Relaxed structures: Y3Co

Films of Y3Co with (100) faces were cut to different thicknesses. Each has the bulk's composition, and bare surfaces. The in-plane lattice was held at the bulk's, and all atoms relaxed.

Y3Co (Pnma), relaxed in PBEsol:
{"group": "Pnma", "cell": {"a": 6.856, "b": 9.336, "c": 6.174}, "sites": [["Co", "4c", 0.1129, 0.75, 0.4533], ["Y", "4c", 0.0441, 0.25, 0.1416], ["Y", "8d", 0.1734, 0.0682, 0.6768]]}

The (100) surface of Y3Co (Pnma), 3.4 Å film, relaxed in PBEsol:
8
Lattice="9.3366 0 0 0 6.1737 0 0 0 15.3776" pbc="T T F"
Y 0.182 3.171 6.173
Y 4.486 3.171 6.173
Co 7.002 3.151 7.61
Y 2.334 0.379 7.722
Y 7.002 5.794 7.656
Co 2.334 3.023 7.768
Y 4.85 3.003 9.205
Y 9.155 3.003 9.205

The (100) surface of Y3Co (Pnma), 3.4 Å film, relaxed in r2SCAN:
8
Lattice="9.5043 0 0 0 6.3174 0 0 0 15.3776" pbc="T T F"
Y 0.062 3.189 6.16
Y 4.69 3.189 6.16
Y 2.376 0.458 7.699
Co 2.376 3.05 7.712
Co 7.128 3.267 7.666
Y 7.128 5.859 7.678
Y 4.814 3.128 9.218
Y 9.442 3.128 9.218

The (100) surface of Y3Co (Pnma), 6.9 Å film, relaxed in PBEsol:
16
Lattice="9.3366 0 0 0 6.1737 0 0 0 18.8058" pbc="T T F"
Y -0.001 3.471 6.605
Y 4.669 3.471 6.605
Y 2.334 0.967 7.741
Y 7.002 5.98 7.741
Co 2.334 3.461 8.195
Co 7.002 3.485 8.197
Y 5.163 1.929 9.404
Y 8.842 1.929 9.404
Y 0.494 5.016 9.402
Y 4.174 5.016 9.402
Co 2.334 0.398 10.609
Co 7.002 0.374 10.61
Y 2.334 2.893 11.065
Y 7.002 4.054 11.064
Y 0.001 0.385 12.2
Y 4.668 0.385 12.2

The (100) surface of Y3Co (Pnma), 6.9 Å film, relaxed in r2SCAN:
16
Lattice="9.5043 0 0 0 6.3174 0 0 0 18.8058" pbc="T T F"
Y 4.769 3.541 6.597
Y 9.488 3.541 6.597
Y 2.376 1.027 7.729
Y 7.128 6.096 7.732
Co 2.376 3.499 8.224
Co 7.128 3.61 8.226
Y 5.285 1.977 9.412
Y 8.972 1.977 9.412
Y 0.533 5.136 9.394
Y 4.219 5.136 9.394
Co 7.128 0.34 10.582
Co 2.376 0.451 10.58
Y 2.376 2.937 11.074
Y 7.128 4.186 11.077
Y 0.017 0.383 12.209
Y 4.735 0.383 12.209

The (100) surface of Y3Co (Pnma), 10.3 Å film, relaxed in PBEsol:
24
Lattice="9.3366 0 0 0 6.1737 0 0 0 22.2341" pbc="T T F"
Y 0.28 3.865 6.709
Y 4.389 3.865 6.709
Y 2.334 0.964 7.501
Y 7.002 6.167 7.481
Co 2.334 3.518 8.303
Co 7.002 3.928 8.435
Y 5.286 2.086 9.268
Y 8.719 2.086 9.268
Y 0.504 5.153 9.728
Y 4.164 5.153 9.728
Co 7.002 0.22 10.166
Y 2.334 2.204 10.829
Y 7.002 3.97 11.405
Co 2.334 5.953 12.068
Y 5.172 1.02 12.506
Y 8.833 1.02 12.506
Y 0.617 4.087 12.966
Y 4.051 4.087 12.966
Co 2.334 2.246 13.8
Co 7.002 2.655 13.931
Y 7.002 5.21 14.733
Y 2.334 0.006 14.753
Y 4.948 2.309 15.525
Y 9.057 2.309 15.525

The (100) surface of Y3Co (Pnma), 10.3 Å film, relaxed in r2SCAN:
24
Lattice="9.5043 0 0 0 6.3174 0 0 0 22.2341" pbc="T T F"
Y 0.33 3.948 6.664
Y 4.422 3.948 6.664
Y 2.376 0.983 7.453
Y 7.128 6.223 7.493
Co 2.376 3.518 8.273
Co 7.128 3.994 8.417
Y 5.397 2.117 9.229
Y 8.859 2.117 9.229
Y 0.521 5.237 9.717
Y 4.231 5.237 9.717
Co 7.128 0.227 10.191
Y 2.376 2.25 10.831
Y 7.128 4.067 11.403
Co 2.376 6.091 12.043
Y 5.273 1.08 12.517
Y 8.983 1.08 12.517
Y 0.645 4.2 13.005
Y 4.107 4.2 13.005
Co 2.376 2.323 13.817
Co 7.128 2.8 13.962
Y 2.376 0.094 14.741
Y 7.128 5.334 14.781
Y 5.082 2.369 15.57
Y 9.174 2.369 15.57
